Relaxed structures: Sn2Si6C7Ge

One point defect at a time was put into Sn2Si6C7Ge: Ge-on-C antisite (site 7 of 7); Ge interstitial. The perfect cell has 48 atoms. Its lattice was held, and the atoms relaxed.

Sn2Si6C7Ge (R3m), relaxed in r2SCAN:
{"group": "R3m", "cell": {"a": 3.279, "c": 66.001}, "sites": [["C", "3a", 0, 0, 0.0945], ["C", "3a", 0, 0, 0.3439], ["C", "3a", 0, 0, 0.4734], ["C", "3a", 0, 0, 0.5482], ["C", "3a", 0, 0, 0.7145], ["C", "3a", 0, 0, 0.8439], ["C", "3a", 0, 0, 0.9728], ["Ge", "3a", 0, 0, 0.2618], ["Si", "3a", 0, 0, 0.0019], ["Si", "3a", 0, 0, 0.2977], ["Si", "3a", 0, 0, 0.3727], ["Si", "3a", 0, 0, 0.5013], ["Si", "3a", 0, 0, 0.5767], ["Si", "3a", 0, 0, 0.8725], ["Sn", "3a", 0, 0, 0.1269], ["Sn", "3a", 0, 0, 0.7479]]}

A neutral Ge-on-C antisite (site 7 of 7) in Sn2Si6C7Ge (R3m), 48-atom cell, relaxed in r2SCAN:
48
Lattice="-4.9178 -2.8393 0 0 -5.6786 0 1.6393 0.9464 22.0003" pbc="T T T"
Si -3.273 -5.676 0.173
Si -0.005 -5.676 0.173
Si -1.64 -2.845 0.173
C -3.281 -3.784 0.73
C 0.002 -3.784 0.73
C -1.639 -0.949 0.73
Si -3.28 -3.785 2.614
Si 0.001 -3.785 2.614
Si -1.639 -0.948 2.614
C -1.64 -4.733 3.158
C -3.278 -1.893 3.161
C 0 -1.892 3.161
Sn -1.641 -4.733 5.343
Sn -3.277 -1.894 5.344
Sn 0 -1.891 5.344
C -3.281 -5.68 6.2
C 0 -5.675 6.2
C -1.636 -2.841 6.2
Sn -3.286 -5.683 8.323
Sn 0 -5.669 8.323
Sn -1.63 -2.844 8.323
C -3.278 -3.785 9.16
C 0.001 -3.785 9.216
C -1.639 -0.946 9.16
Si -3.278 -3.785 10.983
Si -1.639 -0.946 10.983
Si 0.001 -3.785 11.056
C -1.678 -4.754 11.601
C -3.239 -1.915 11.602
C 0.001 -1.847 11.602
Si -1.828 -4.841 13.482
Si -3.087 -2.002 13.483
Si 0.001 -1.673 13.483
C -3.277 -3.785 14.122
C -1.638 -0.945 14.122
Ge 0.001 -3.785 14.331
Si -3.281 -3.788 16.011
Si -1.642 -0.948 16.011
Si -0.001 -3.786 16.573
Ge -3.136 -5.596 17.372
Ge -1.786 -2.758 17.37
Ge -0.003 -0.168 17.37
Si -3.254 -5.665 19.73
Si -1.665 -2.825 19.729
Si -0.001 -0.029 19.729
C -3.29 -7.565 20.266
C -1.629 -4.726 20.266
C 0 -1.906 20.266

A neutral Ge-on-C antisite (site 7 of 7) in Sn2Si6C7Ge (R3m), 48-atom cell, relaxed in PBEsol:
48
Lattice="-4.8905 -2.8235 0 0 -5.647 0 1.6302 0.9412 22.0776" pbc="T T T"
Si -3.254 -5.643 0.196
Si -0.002 -5.643 0.196
Si -1.627 -2.827 0.196
C -3.26 -3.762 0.747
C 0.004 -3.762 0.748
C -1.628 -0.942 0.747
Si -3.259 -3.763 2.634
Si 0.003 -3.763 2.635
Si -1.628 -0.941 2.634
C -1.629 -4.705 3.176
C -3.258 -1.882 3.178
C 0.002 -1.881 3.178
Sn -1.632 -4.707 5.354
Sn -3.259 -1.883 5.356
Sn 0 -1.88 5.356
C -3.263 -5.649 6.22
C 0 -5.644 6.22
C -1.627 -2.825 6.22
Sn -3.271 -5.653 8.336
Sn -0.002 -5.637 8.336
Sn -1.623 -2.83 8.336
C -3.262 -3.766 9.181
C -0.002 -3.766 9.238
C -1.632 -0.942 9.181
Si -3.263 -3.766 11.007
Si -1.633 -0.943 11.007
Si -0.002 -3.766 11.08
C -1.664 -4.726 11.619
C -3.231 -1.902 11.619
C -0.002 -1.848 11.619
Si -1.818 -4.814 13.498
Si -3.079 -1.99 13.498
Si -0.003 -1.671 13.498
C -3.263 -3.767 14.127
C -1.633 -0.943 14.127
Ge -0.004 -3.767 14.404
Si -3.261 -3.762 16.007
Si -1.628 -0.943 16.007
Si -0.001 -3.765 16.662
Ge -3.077 -5.541 17.463
Ge -1.812 -2.719 17.467
Ge 0 -0.21 17.467
Si -3.235 -5.633 19.835
Si -1.649 -2.809 19.838
Si 0.003 -0.024 19.838
C -3.267 -7.522 20.366
C -1.617 -4.698 20.365
C 0.003 -1.892 20.366

A neutral Ge interstitial in Sn2Si6C7Ge (R3m), 48-atom cell, relaxed in r2SCAN:
49
Lattice="-4.9178 -2.8393 0 0 -5.6786 0 1.6393 0.9464 22.0003" pbc="T T T"
Si -3.39 -5.78 0.33
Si -0.139 -5.756 0.381
Si -1.743 -2.91 0.375
C -3.392 -3.872 0.895
C -0.106 -3.861 0.916
C -1.759 -1.026 0.924
Si -3.378 -3.861 2.757
Si -0.094 -3.853 2.767
Si -1.744 -1.015 2.771
C -1.735 -4.797 3.286
C -3.376 -1.965 3.287
C -0.096 -1.959 3.286
Sn -1.693 -4.766 5.435
Sn -3.333 -1.931 5.435
Sn -0.053 -1.928 5.434
C -3.331 -5.714 6.242
C -1.69 -2.872 6.244
C -0.053 -0.034 6.244
Sn -3.287 -5.68 8.338
Sn -0.006 -5.68 8.339
Sn -1.646 -2.837 8.339
C -1.645 -6.62 9.145
C -3.281 -3.785 9.142
C -0.008 -3.786 9.144
Si -1.63 -6.611 10.957
Si -3.265 -3.772 10.954
Si 0.007 -3.774 10.956
C -3.264 -7.557 11.492
C -1.629 -4.713 11.523
C 0.016 -1.878 11.488
Si -3.254 -7.541 13.345
Si 0.04 -1.861 13.338
Si -1.613 -4.719 13.391
C -1.592 -6.585 13.891
C -3.282 -3.774 13.912
C 0.065 -3.77 13.894
Si -0.141 -3.408 15.699
Si -3.146 -3.246 15.704
Si -1.551 -1.505 15.659
Ge -1.653 -4.689 16.932
Ge 0.117 -0.761 17.494
Ge -3.582 -5.993 17.575
Ge -2.029 -2.389 17.887
Si 1.47 -2.948 19.945
Si -0.096 -0.115 19.89
Si -1.77 -2.902 20.067
C -1.764 -4.842 20.428
C 1.477 -4.816 20.534
C -0.114 -1.975 20.522

A neutral Ge interstitial in Sn2Si6C7Ge (R3m), 48-atom cell, relaxed in PBEsol:
49
Lattice="-4.8905 -2.8235 0 0 -5.647 0 1.6302 0.9412 22.0776" pbc="T T T"
Si -3.355 -5.752 0.343
Si -1.716 -2.897 0.389
Si -0.119 -0.079 0.395
C -3.357 -3.855 0.896
C -0.089 -3.842 0.921
C -1.734 -1.022 0.927
Si -3.347 -3.842 2.765
Si -0.082 -3.833 2.777
Si -1.722 -1.011 2.781
C -1.714 -4.773 3.293
C -3.346 -1.957 3.294
C -0.085 -1.95 3.293
Sn -1.682 -4.737 5.44
Sn -3.313 -1.918 5.439
Sn -0.051 -1.914 5.438
C -3.311 -5.68 6.261
C -1.679 -2.854 6.264
C -0.052 -0.032 6.264
Sn -3.278 -5.642 8.354
Sn -0.016 -5.642 8.355
Sn -1.646 -2.814 8.355
C -1.645 -6.576 9.177
C -3.272 -3.758 9.172
C -0.017 -3.759 9.175
Si -1.634 -6.566 10.993
Si -3.261 -3.745 10.986
Si -0.007 -3.745 10.99
C -3.262 -7.509 11.524
C 0.002 -1.86 11.52
C -1.635 -4.678 11.558
Si -3.253 -7.492 13.38
Si -1.624 -4.682 13.431
Si 0.017 -1.843 13.374
C -1.607 -6.545 13.922
C 0.043 -3.739 13.934
C -3.283 -3.744 13.955
Si -0.166 -3.365 15.742
Si -1.591 -1.45 15.712
Si -3.156 -3.234 15.757
Ge -1.65 -4.729 16.974
Ge 0.163 -0.751 17.615
Ge 1.285 -3.211 17.654
Ge -1.957 -2.393 17.963
Si -3.404 -5.758 20.035
Si -0.076 -0.113 19.992
Si -1.741 -2.897 20.162
C -1.734 -4.823 20.509
C -0.093 -1.967 20.605
C 1.492 0.855 20.617
